Crystal record: FeRu2Co2Pt4 (Cm)

FeRu2Co2Pt4 was built from Fe3Co2Pt4 (C2/m) by replacing 66.7% of the Fe by Cu in an ordered pattern, then replacing Cu by Ru.

We optimised the atoms and lattice with plane-wave r2SCAN in VASP, keeping the symmetry. We then ran BEEF-vdW (VASP) on the result. For comparison we relaxed it with PBEsol (Quantum ESPRESSO) and the machine-learned potential PET-OMat-S.

Computing times, on virtual CPUs of a shared Intel Xeon server
Method | k-points | One run
r2SCAN (VASP) | 9×9×4 | not given
PBEsol (Quantum ESPRESSO) | 9×9×4 | 15 min on 16 CPUs
BEEF-vdW (VASP) | 9×9×4 | not given
PET-OMat-S | n/a | under 1 s on 1 CPU
PBEsol+DMFT (w2dynamics) | 10×10×4 | not given
One run is the wall time to compute the 9-atom cell from scratch, at fixed geometry with those k-points, plus any analysis of its bands, orbitals and charges, which differs between methods. DMFT's k-points and times are for primitive cells, which can have fewer atoms, and one run covers its bands and all the iterations of its loop.

r2SCAN tends to overstate a metal's moments. BEEF-vdW is a GGA with nonlocal correlation for dispersion forces, fitted with surface chemistry in mind. The density of states is a broadened average over interpolated bands, and can be 20% or more from the value at the Fermi level itself. The spins were started parallel, and another order may lie lower.

Property | r2SCAN | PBEsol | PET-OMat-S | BEEF-vdW
Formation energy (eV/atom) | −0.042 | 0.016 | 0.007 | n/a
Spin moment per atom (μB) | 1.18 | 0.68 | n/a | 0.88
Volume per atom (Å³) | 13.92 | 13.27 | 13.83 | n/a
Bulk modulus (GPa) | n/a | n/a | 88 | n/a
Density of states at E_F (states/eV per atom) | 0.95 | 1.33 | n/a | 1.35

It has no band gap in r2SCAN, and the states at the Fermi level are mainly Ru d, Pt d and Co d. Dynamical mean-field theory (PBEsol+DMFT in w2dynamics; U = 7.3 eV and J = 0.88 eV on Co d; U = 6.6 eV and J = 0.82 eV on Fe d; U = 4.7 eV and J = 0.62 eV on Ru d) describes the paramagnet at 600 K. Such results depend on U and J. The paramagnet is a metal whose carriers scatter off the localised d electrons of Fe, so no mass enhancement is given. It has unscreened d moments of up to 2.4 μB.

At 0 K, PET-OMat-S finds no imaginary vibration in a supercell of 72 atoms.

Monoclinic, Cm (No. 8), with a = 8.547 Å, b = 3.830 Å, c = 8.072 Å, β = 108.5°
Ru 2a (0.001, 0, 0.003), 2a (0.674, 0, 0.553)
Fe 2a (0.329, 0, 0.445)
Co 2a (0.664, 0, 0.224), 2a (0.333, 0, 0.773)
Pt 2a (0.001, 0, 0.668), 2a (0.999, 0, 0.333), 2a (0.666, 0, 0.891), 2a (0.333, 0, 0.110)